Computed properties of SrMg4Al (P-6m2)

This crystal was derived from SrMg4Ti (P-6m2; itself made from Mg2Y by substitution) by replacing Ti by Al.

Method
LDA: plane-wave DFT (VASP), gave the structure
SevenNet-l3i5: machine-learned potential, relaxed for itself
r2SCAN: meta-GGA DFT (VASP), at the LDA geometry

Computing times, on virtual CPUs of a shared server
Method | k-points | One run
LDA (VASP) | 6×6×3 | 87 s on 1 CPU
r2SCAN (VASP) | 6×6×3 | 7.1 min on 1 CPU
SevenNet-l3i5 | n/a | under 1 s on 1 CPU
One run is the wall time to compute the 12-atom cell from scratch, at fixed geometry with those k-points, plus any analysis of its bands, orbitals and charges, which differs between methods.

A machine-learned potential finds that this structure, once disturbed, distorts and gains at least 93 meV per atom. The density of states is a broadened average over interpolated bands, and can be 20% or more from the value at the Fermi level itself.

Properties
Property | Method and value
Formation energy (eV/atom) | LDA gives 0.031, SevenNet-l3i5 gives 0.046
Volume per atom (Å³) | LDA gives 24.69, SevenNet-l3i5 gives 26.81
Bulk modulus (GPa) | SevenNet-l3i5 gives 31
Density of states within 0.4 eV of E_F (states/eV per atom) | LDA gives 0.43, r2SCAN gives 0.38

It has no band gap in LDA.

Stability
At 0 K, SevenNet-l3i5 finds no imaginary vibration in a supercell of 48 atoms. In LDA it is unstable against its elements.

Structure
The crystal is hexagonal (P-6m2). Its primitive cell in extended XYZ format, in Å:
12
Lattice="2.8876 5.0014 0 -5.7752 0 0 0 0 10.2592" pbc="T T T"
Mg -2.888 1.667 7.769
Mg -2.888 1.667 2.49
Mg 0 4.996 0
Mg -1.443 0.833 5.13
Mg -4.332 0.833 5.13
Mg -1.439 2.504 0
Mg 1.439 2.504 0
Mg -2.888 3.336 5.13
Al 0 0 8.771
Al 0 0 1.488
Sr 0 3.334 3.078
Sr 0 3.334 7.182